Relaxed structures: Hf5CN4

In Hf5CN4, a fraction x of the N atoms was replaced by P. Every composition used one cell of 10 atoms with 4 of these sites, and the atoms and the lattice relaxed.

Hf5CPN3 (Cm), relaxed in PBE (VASP):
{"group": "Cm", "cell": {"a": 10.509, "b": 4.742, "c": 7.422, "beta": 134.84}, "sites": [["C", "2a", 0.4954, 0, 0.9926], ["Hf", "2a", 0.0945, 0.5, 0.3887], ["Hf", "2a", 0.2125, 0, 0.8275], ["Hf", "2a", 0.2838, 0.5, 0.1974], ["Hf", "2a", 0.4201, 0, 0.6153], ["Hf", "2a", 0.4886, 0.5, 0.9708], ["N", "2a", 0.2052, 0.5, 0.8096], ["N", "2a", 0.2966, 0, 0.2002], ["N", "2a", 0.4028, 0.5, 0.5975], ["P", "2a", 0.1005, 0, 0.4004]]}

Hf5CP2N2 (Cm), relaxed in PBE (VASP):
{"group": "Cm", "cell": {"a": 10.755, "b": 4.918, "c": 7.628, "beta": 134.19}, "sites": [["C", "2a", 0.4982, 0, 0.0041], ["Hf", "2a", 0.0178, 0, 0.054], ["Hf", "2a", 0.0741, 0.5, 0.7859], ["Hf", "2a", 0.2211, 0, 0.6144], ["Hf", "2a", 0.2846, 0.5, 0.3483], ["Hf", "2a", 0.4029, 0, 0.1971], ["N", "2a", 0.2999, 0, 0.3939], ["N", "2a", 0.4008, 0.5, 0.2006], ["P", "2a", 0.0892, 0, 0.7912], ["P", "2a", 0.2114, 0.5, 0.6104]]}

Hf5CP3N (Cm), relaxed in PBE (VASP):
{"group": "Cm", "cell": {"a": 10.943, "b": 5.029, "c": 7.942, "beta": 133.49}, "sites": [["C", "2a", 0.0012, 0.5, 0.0046], ["Hf", "2a", 0.1076, 0.5, 0.8349], ["Hf", "2a", 0.2345, 0, 0.6488], ["Hf", "2a", 0.2777, 0.5, 0.3358], ["Hf", "2a", 0.4031, 0, 0.1808], ["Hf", "2a", 0.4936, 0.5, 0.0239], ["N", "2a", 0.3863, 0.5, 0.1785], ["P", "2a", 0.0853, 0, 0.7896], ["P", "2a", 0.2014, 0.5, 0.5971], ["P", "2a", 0.3093, 0, 0.4059]]}

Hf5CP4 (I4/m), relaxed in PBE (VASP):
{"group": "I4/m", "cell": {"a": 8.125, "c": 5.14}, "sites": [["C", "2b", 0, 0, 0.5], ["Hf", "2a", 0, 0, 0], ["Hf", "8h", 0.0927, 0.734, 0.5], ["P", "8h", 0.0916, 0.6937, 0]]}
